Relaxed structures: SiAs

One point defect at a time was put into a sheet of SiAs: Si vacancy (site 2 of 3); As-on-Si antisite (site 2 of 3); Si vacancy (site 3 of 3). The perfect cell has 36 atoms. Its lattice was held, and the atoms relaxed.

A sheet of SiAs, relaxed in r2SCAN:
36
Lattice="1.8748 -10.8481 0 9.5106 7.2297 0 0 0 17.839" pbc="T T F"
As 6.031 -6.406 6.522
As 5.406 -2.79 6.522
As 4.781 0.826 6.522
As 3.063 -8.781 7.138
As 2.438 -5.165 7.138
As 1.813 -1.549 7.138
As 9.003 -4.03 7.188
As 8.378 -0.414 7.188
As 7.753 3.202 7.188
Si 4.721 -4.77 7.649
Si 4.096 -1.154 7.649
Si 3.471 2.462 7.649
Si 7.968 -6.071 7.854
Si 7.343 -2.455 7.854
Si 6.718 1.161 7.854
Si 2.364 -7.04 8.619
Si 1.739 -3.424 8.619
Si 1.114 0.193 8.619
Si 10.271 -3.811 9.22
Si 9.647 -0.195 9.22
Si 9.022 3.421 9.22
Si 4.667 -4.78 9.985
Si 4.042 -1.163 9.985
Si 3.417 2.453 9.985
Si 7.914 -6.08 10.191
Si 7.289 -2.464 10.191
Si 6.664 1.152 10.191
As 3.632 -6.82 10.651
As 3.007 -3.204 10.651
As 9.572 -2.07 10.701
As 2.382 0.412 10.651
As 8.947 1.546 10.701
As 8.322 5.162 10.701
As 6.605 -4.445 11.317
As 5.98 -0.829 11.317
As 5.355 2.787 11.317

A sheet of SiAs, relaxed in PBEsol:
36
Lattice="1.8645 -10.7888 0 9.4313 7.1854 0 0 0 17.839" pbc="T T F"
As 5.983 -6.373 6.493
As 5.362 -2.777 6.493
As 4.74 0.819 6.493
As 3.028 -8.736 7.122
As 2.406 -5.14 7.122
As 1.785 -1.543 7.122
As 8.941 -4.01 7.18
As 8.319 -0.414 7.18
As 7.698 3.182 7.18
Si 4.686 -4.746 7.644
Si 4.065 -1.149 7.644
Si 3.443 2.447 7.644
Si 7.897 -6.043 7.859
Si 7.276 -2.446 7.859
Si 6.654 1.15 7.859
Si 2.355 -7 8.619
Si 1.733 -3.404 8.619
Si 1.112 0.192 8.619
Si 10.184 -3.795 9.22
Si 9.563 -0.199 9.22
Si 8.941 3.397 9.22
Si 4.642 -4.753 9.98
Si 4.02 -1.157 9.98
Si 3.399 2.439 9.98
Si 7.853 -6.05 10.195
Si 7.231 -2.454 10.195
Si 6.61 1.142 10.195
As 3.598 -6.786 10.659
As 2.977 -3.189 10.659
As 9.511 -2.06 10.717
As 2.355 0.407 10.659
As 8.889 1.536 10.717
As 8.268 5.133 10.717
As 6.555 -4.423 11.346
As 5.934 -0.826 11.346
As 5.312 2.77 11.346

A sheet of SiAs, relaxed in r2SCAN+D4:
36
Lattice="1.8689 -10.8141 0 9.4686 7.2049 0 0 0 17.839" pbc="T T F"
As 6.007 -6.386 6.521
As 5.384 -2.782 6.521
As 4.762 0.823 6.521
As 3.046 -8.754 7.134
As 2.423 -5.15 7.134
As 1.8 -1.545 7.134
As 8.972 -4.018 7.19
As 8.349 -0.413 7.19
As 7.726 3.191 7.19
Si 4.702 -4.756 7.648
Si 4.079 -1.151 7.648
Si 3.456 2.453 7.648
Si 7.936 -6.053 7.856
Si 7.313 -2.448 7.856
Si 6.69 1.156 7.856
Si 2.355 -7.018 8.617
Si 1.732 -3.413 8.617
Si 1.109 0.192 8.617
Si 10.229 -3.801 9.222
Si 9.606 -0.196 9.222
Si 8.983 3.409 9.222
Si 4.647 -4.765 9.983
Si 4.024 -1.161 9.983
Si 3.401 2.444 9.983
Si 7.882 -6.063 10.191
Si 7.259 -2.458 10.191
Si 6.636 1.147 10.191
As 3.612 -6.8 10.649
As 2.989 -3.196 10.649
As 2.366 0.409 10.649
As 9.538 -2.064 10.705
As 8.915 1.541 10.705
As 8.292 5.145 10.705
As 6.576 -4.432 11.318
As 5.953 -0.827 11.318
As 5.33 2.777 11.318

A neutral Si vacancy (site 2 of 3) in a sheet of SiAs, 36-atom cell, relaxed in r2SCAN:
35
Lattice="1.8748 -10.8481 0 9.5106 7.2297 0 0 0 17.839" pbc="T T F"
As 5.995 -6.421 6.498
As 5.367 -2.788 6.498
As 8.561 -0.785 6.888
As 7.801 3.612 6.888
As 9.087 -4.016 7.037
As 3.204 -8.811 7.088
As 2.413 -5.169 7.061
As 1.936 -1.473 7.088
As 5.416 0.936 7.433
Si 4.674 -4.778 7.609
Si 7.932 -6.053 7.775
Si 7.315 -2.484 7.775
Si 4.196 -1.126 7.762
Si 3.575 2.468 7.762
Si 2.371 -7.062 8.523
Si 1.738 -3.4 8.523
Si 1.145 0.198 8.591
Si 9.627 -0.329 8.923
Si 8.959 3.541 8.923
Si 10.286 -3.809 9.13
Si 6.348 1.097 9.745
Si 4.602 -4.791 9.953
Si 7.9 -6.067 10.11
Si 7.28 -2.481 10.11
Si 3.974 -1.249 10.062
As 8.655 1.496 10.131
Si 3.325 2.51 10.062
As 3.499 -6.79 10.641
As 2.893 -3.278 10.641
As 9.564 -2.051 10.588
As 8.321 5.142 10.588
As 2.354 0.407 10.661
As 5.995 -0.787 11.185
As 5.383 2.754 11.185
As 6.573 -4.45 11.252

A neutral Si vacancy (site 2 of 3) in a sheet of SiAs, 36-atom cell, relaxed in PBEsol:
35
Lattice="1.8645 -10.7888 0 9.4313 7.1854 0 0 0 17.839" pbc="T T F"
As 5.954 -6.377 6.452
As 5.333 -2.784 6.452
As 2.375 -5.145 7.02
As 9.001 -4 7.025
As 8.294 -0.585 6.956
As 7.617 3.334 6.956
As 3.202 -8.768 7.054
As 1.938 -1.455 7.054
As 5.524 0.955 7.475
Si 4.629 -4.756 7.591
Si 4.204 -1.121 7.744
Si 3.584 2.466 7.744
Si 7.87 -6.013 7.768
Si 7.261 -2.484 7.768
Si 2.355 -7.028 8.494
Si 1.724 -3.378 8.494
Si 1.15 0.199 8.575
Si 9.523 -0.306 8.939
Si 8.869 3.484 8.939
Si 10.2 -3.793 9.101
Si 6.348 1.097 9.805
Si 4.568 -4.766 9.933
Si 3.961 -1.241 10.045
Si 3.315 2.498 10.045
Si 7.83 -6.035 10.104
Si 7.215 -2.476 10.104
As 8.65 1.495 10.259
As 3.454 -6.758 10.625
As 2.85 -3.264 10.625
As 9.499 -2.047 10.583
As 8.261 5.116 10.583
As 2.336 0.404 10.651
As 5.957 -0.792 11.225
As 5.346 2.745 11.225
As 6.51 -4.43 11.273

A neutral Si vacancy (site 2 of 3) in a sheet of SiAs, 36-atom cell, relaxed in r2SCAN+D4:
35
Lattice="1.8689 -10.8141 0 9.4686 7.2049 0 0 0 17.839" pbc="T T F"
As 5.971 -6.401 6.494
As 5.346 -2.78 6.494
As 8.507 -0.76 6.897
As 7.759 3.571 6.897
As 9.052 -4.004 7.039
As 3.192 -8.785 7.082
As 2.397 -5.154 7.054
As 1.927 -1.467 7.082
As 5.412 0.935 7.439
Si 4.653 -4.765 7.607
Si 7.899 -6.036 7.775
Si 7.284 -2.477 7.775
Si 4.184 -1.122 7.762
Si 3.565 2.46 7.762
Si 2.362 -7.041 8.517
Si 1.731 -3.389 8.517
Si 1.14 0.197 8.587
Si 9.584 -0.326 8.927
Si 8.918 3.523 8.927
Si 10.243 -3.799 9.128
Si 6.329 1.094 9.75
Si 4.581 -4.777 9.949
Si 7.867 -6.05 10.109
Si 7.249 -2.475 10.109
Si 3.958 -1.246 10.059
Si 3.31 2.501 10.059
As 8.631 1.492 10.151
As 3.478 -6.77 10.637
As 2.873 -3.27 10.637
As 9.529 -2.046 10.588
As 8.29 5.125 10.588
As 2.337 0.404 10.657
As 5.97 -0.786 11.189
As 5.36 2.744 11.189
As 6.544 -4.438 11.252

A neutral As-on-Si antisite (site 2 of 3) in a sheet of SiAs, 36-atom cell, relaxed in r2SCAN:
36
Lattice="1.8748 -10.8481 0 9.5106 7.2297 0 0 0 17.839" pbc="T T F"
As 6.03 -6.408 6.513
As 5.405 -2.788 6.513
As 4.807 0.831 6.559
As 3.09 -8.797 7.115
As 2.435 -5.165 7.093
As 1.833 -1.524 7.115
As 9.006 -4.03 7.189
As 8.372 -0.405 7.192
As 7.75 3.191 7.192
Si 4.714 -4.771 7.636
Si 4.107 -1.155 7.657
Si 3.481 2.467 7.657
Si 7.964 -6.071 7.847
Si 7.339 -2.457 7.847
Si 6.733 1.164 7.886
Si 2.366 -7.043 8.575
Si 1.74 -3.419 8.575
Si 1.125 0.194 8.616
Si 10.278 -3.81 9.223
Si 9.67 -0.206 9.198
Si 9.04 3.44 9.198
Si 4.647 -4.783 9.975
Si 4.032 -1.193 9.994
Si 3.398 2.477 9.994
Si 7.894 -6.07 10.18
Si 7.273 -2.481 10.18
As 6.69 1.156 10.329
As 3.586 -6.813 10.627
As 2.966 -3.227 10.627
As 9.557 -2.067 10.694
As 2.391 0.413 10.651
As 9.142 1.58 10.674
As 8.309 5.154 10.694
As 6.587 -4.448 11.309
As 5.931 -0.999 11.389
As 5.251 2.932 11.389

A neutral As-on-Si antisite (site 2 of 3) in a sheet of SiAs, 36-atom cell, relaxed in PBEsol:
36
Lattice="1.8645 -10.7888 0 9.4313 7.1854 0 0 0 17.839" pbc="T T F"
As 5.981 -6.376 6.484
As 5.359 -2.776 6.484
As 4.764 0.823 6.525
As 3.055 -8.753 7.102
As 2.402 -5.14 7.079
As 1.804 -1.518 7.102
As 8.947 -4.009 7.179
As 8.311 -0.402 7.182
As 7.694 3.168 7.182
Si 4.678 -4.747 7.633
Si 4.075 -1.149 7.653
Si 3.453 2.45 7.653
Si 7.894 -6.042 7.847
Si 7.273 -2.448 7.847
Si 6.662 1.151 7.893
Si 2.357 -7.003 8.576
Si 1.734 -3.401 8.576
Si 1.125 0.194 8.619
Si 10.192 -3.794 9.223
Si 9.584 -0.212 9.199
Si 8.957 3.416 9.199
Si 4.621 -4.757 9.972
Si 4.011 -1.185 9.99
Si 3.381 2.462 9.99
Si 7.835 -6.038 10.18
Si 7.219 -2.472 10.18
As 6.633 1.146 10.336
As 3.551 -6.776 10.638
As 2.935 -3.214 10.638
As 9.494 -2.057 10.71
As 2.366 0.409 10.662
As 9.082 1.57 10.69
As 8.253 5.124 10.71
As 6.538 -4.426 11.339
As 5.89 -0.996 11.415
As 5.214 2.916 11.415

A neutral As-on-Si antisite (site 2 of 3) in a sheet of SiAs, 36-atom cell, relaxed in r2SCAN+D4:
36
Lattice="1.8689 -10.8141 0 9.4686 7.2049 0 0 0 17.839" pbc="T T F"
As 6.007 -6.388 6.512
As 5.384 -2.78 6.512
As 4.786 0.827 6.554
As 3.072 -8.771 7.112
As 2.419 -5.15 7.091
As 1.819 -1.521 7.112
As 8.974 -4.018 7.192
As 8.343 -0.405 7.193
As 7.723 3.181 7.193
Si 4.695 -4.757 7.636
Si 4.089 -1.152 7.657
Si 3.465 2.457 7.657
Si 7.932 -6.053 7.85
Si 7.309 -2.45 7.85
Si 6.704 1.159 7.884
Si 2.358 -7.021 8.573
Si 1.733 -3.409 8.573
Si 1.119 0.193 8.614
Si 10.235 -3.8 9.226
Si 9.629 -0.207 9.201
Si 9.001 3.427 9.201
Si 4.627 -4.769 9.973
Si 4.014 -1.188 9.991
Si 3.383 2.466 9.991
Si 7.862 -6.053 10.181
Si 7.243 -2.473 10.181
As 6.661 1.151 10.325
As 3.566 -6.793 10.626
As 2.948 -3.218 10.626
As 2.374 0.41 10.649
As 9.522 -2.061 10.698
As 9.108 1.574 10.678
As 8.278 5.137 10.698
As 6.56 -4.435 11.311
As 5.904 -0.994 11.39
As 5.228 2.918 11.39

A neutral Si vacancy (site 3 of 3) in a sheet of SiAs, 36-atom cell, relaxed in r2SCAN:
35
Lattice="1.8748 -10.8481 0 9.5106 7.2297 0 0 0 17.839" pbc="T T F"
As 5.994 -6.421 6.572
As 5.366 -2.788 6.572
As 8.559 -0.785 6.962
As 7.8 3.612 6.962
As 2.412 -5.169 7.134
As 9.086 -4.016 7.111
As 3.202 -8.811 7.161
As 1.934 -1.473 7.161
As 5.415 0.936 7.507
Si 4.672 -4.779 7.682
Si 7.93 -6.054 7.848
Si 7.313 -2.484 7.848
Si 4.195 -1.126 7.835
Si 3.573 2.468 7.835
Si 2.369 -7.062 8.596
Si 1.737 -3.4 8.596
Si 1.143 0.198 8.664
Si 9.626 -0.329 8.996
Si 8.957 3.54 8.996
Si 10.284 -3.809 9.203
Si 6.347 1.097 9.819
Si 4.6 -4.791 10.026
Si 3.973 -1.249 10.135
Si 3.323 2.51 10.135
Si 7.899 -6.068 10.183
Si 7.279 -2.481 10.183
As 8.654 1.496 10.205
As 3.498 -6.79 10.715
As 2.891 -3.278 10.715
As 9.562 -2.051 10.661
As 2.352 0.406 10.734
As 8.319 5.142 10.661
As 6.572 -4.45 11.325
As 5.993 -0.788 11.259
As 5.381 2.754 11.259

A neutral Si vacancy (site 3 of 3) in a sheet of SiAs, 36-atom cell, relaxed in PBEsol:
35
Lattice="1.8645 -10.7888 0 9.4313 7.1854 0 0 0 17.839" pbc="T T F"
As 5.953 -6.377 6.526
As 5.332 -2.784 6.526
As 8.292 -0.583 7.03
As 7.615 3.332 7.03
As 3.2 -8.768 7.128
As 2.374 -5.145 7.093
As 9 -4 7.098
As 1.936 -1.455 7.128
As 5.522 0.954 7.55
Si 4.628 -4.756 7.664
Si 7.869 -6.013 7.841
Si 7.259 -2.483 7.841
Si 4.202 -1.121 7.818
Si 3.582 2.466 7.818
Si 2.353 -7.028 8.567
Si 1.722 -3.379 8.567
Si 1.148 0.198 8.649
Si 9.522 -0.305 9.012
Si 8.867 3.483 9.012
Si 10.198 -3.793 9.174
Si 6.346 1.097 9.88
Si 4.566 -4.766 10.006
Si 3.96 -1.241 10.119
Si 3.314 2.498 10.119
Si 7.828 -6.036 10.177
Si 7.213 -2.476 10.177
As 8.649 1.495 10.333
As 3.452 -6.758 10.699
As 2.849 -3.264 10.699
As 9.497 -2.047 10.656
As 2.334 0.403 10.724
As 8.259 5.116 10.656
As 6.509 -4.431 11.346
As 5.955 -0.793 11.3
As 5.344 2.746 11.3

A neutral Si vacancy (site 3 of 3) in a sheet of SiAs, 36-atom cell, relaxed in r2SCAN+D4:
35
Lattice="1.8689 -10.8141 0 9.4686 7.2049 0 0 0 17.839" pbc="T T F"
As 5.97 -6.401 6.567
As 5.344 -2.781 6.567
As 8.506 -0.76 6.971
As 7.758 3.571 6.971
As 2.395 -5.155 7.128
As 9.051 -4.004 7.112
As 3.19 -8.786 7.156
As 1.925 -1.467 7.156
As 5.41 0.935 7.512
Si 4.651 -4.765 7.68
Si 7.898 -6.036 7.849
Si 7.283 -2.478 7.849
Si 4.183 -1.122 7.836
Si 3.564 2.46 7.836
Si 2.36 -7.041 8.591
Si 1.729 -3.389 8.591
Si 1.139 0.197 8.661
Si 9.582 -0.326 9
Si 8.917 3.523 9
Si 10.241 -3.799 9.202
Si 6.328 1.094 9.823
Si 4.58 -4.777 10.022
Si 3.956 -1.246 10.133
Si 3.308 2.501 10.133
Si 7.865 -6.05 10.182
Si 7.248 -2.475 10.182
As 8.629 1.491 10.224
As 3.476 -6.77 10.71
As 2.871 -3.27 10.71
As 9.527 -2.046 10.662
As 2.336 0.404 10.731
As 8.288 5.125 10.662
As 6.542 -4.438 11.325
As 5.969 -0.786 11.262
As 5.359 2.744 11.262
